Relaxed structures: Ni6AlBi

In Ni6AlBi, a fraction x of the Bi atoms was replaced by Sb. Every composition used one cell of 16 atoms with 2 of these sites, and the atoms and the lattice relaxed.

Ni6AlBi (Pmm2), relaxed in PBEsol:
{"group": "Pmm2", "cell": {"a": 4.156, "b": 5.262, "c": 4.448}, "sites": [["Al", "1a", 0, 0, 0.6691], ["Bi", "1d", 0.5, 0.5, 0.3271], ["Ni", "1b", 0, 0.5, 0.7048], ["Ni", "1c", 0.5, 0, 0.3192], ["Ni", "2g", 0, 0.232, 0.163], ["Ni", "2h", 0.5, 0.2369, 0.8269]]}

Ni6AlSb (Pmm2), relaxed in PBEsol:
{"group": "Pmm2", "cell": {"a": 4.125, "b": 5.162, "c": 4.386}, "sites": [["Al", "1a", 0, 0, 0.6744], ["Ni", "1b", 0, 0.5, 0.691], ["Ni", "1c", 0.5, 0, 0.3187], ["Ni", "2g", 0, 0.2409, 0.1694], ["Ni", "2h", 0.5, 0.2442, 0.8258], ["Sb", "1d", 0.5, 0.5, 0.3254]]}
